Computed properties of KSr2Ca3 (P4/mmm)

This crystal was modelled from BaSr2Ca3 (P4/mmm) by replacing Ba by K.

Method
The geometry is from PBEsol (our DFT code, 420 eV cutoff) under symmetry constraints. Values from the machine-learned potential PET-MAD-S 1.6 follow a separate relaxation.

Computing times, on virtual CPUs of a shared AMD EPYC server
Method | k-points | One run
PBEsol (our DFT code) | 8×8×3 | 37 s on 1 CPU
r2SCAN (VASP) | 8×8×3 | not given
MS-PBEl (VASP) | 8×8×3 | not given
HSE06 (our DFT code) | 7×7×3 | 61 s on 4 CPUs
PET-MAD-S 1.6 | n/a | under 1 s on 1 CPU
One run is the wall time to compute the 6-atom cell from scratch, at fixed geometry with those k-points, plus any analysis of its bands, orbitals and charges, which differs between methods.

The cell's proportions changed by 53% as it relaxed. In a related crystal, the Drude plasma energy (mean over directions) still moved with a finer grid through the Fermi surface. The plasma energy is the unscreened one, from the bands' slopes on the Fermi surface, which was sampled on a fine grid of its own, and not on the k-mesh. It is not the plasmon's energy, which is shifted by transitions between bands. Among metals that have been measured, Drude fits to optical data mostly come within 10% of such values for simple and noble metals. They are up to about 40% lower for transition metals and their compounds, and lower still for strongly correlated ones. The mean over directions is a root mean square. The resistivity is only the part that phonons cause in a perfect, ordered crystal, by the Boltzmann equation with harmonic phonons and no thermal expansion. In tests, half of 74 compounds measured 1.1 to 2 times r2SCAN's value, or 1.2 to 2.1 times PBEsol's, in part from their defects. A quarter measured more, carbides often several times as much, and a few about a third less than was computed. The mean over directions is the inverse of the mean conductivity, and is near a polycrystal's value.

Structure
The crystal is tetragonal (P4/mmm). Its primitive cell in extended XYZ format, in Å:
6
Lattice="4.0106 0 0 0 4.0106 0 0 0 17.9522" pbc="T T T"
Ca 2.005 2.005 8.976
Ca 2.005 2.005 3.29
Ca 2.005 2.005 14.662
Sr 0 0 6.142
Sr 0 0 11.81
K 0 0 0

Properties
Property | Method and value
Formation energy (eV/atom) | PBEsol gives 0.071, PET-MAD-S 1.6 gives 0.074
Volume per atom (Å³) | PBEsol gives 48.13, PET-MAD-S 1.6 gives 51.05
Resistivity from phonons at 300 K (mean over directions), in μΩ cm | PBEsol gives 20.2
Drude plasma energy (mean over directions), in eV | PBEsol gives 2.52

It has no band gap in PBEsol. It has none in HSE06 either.

Stability
At 0 K, PBEsol finds no imaginary vibration in a supercell of 108 atoms. In PBEsol it is unstable against its elements.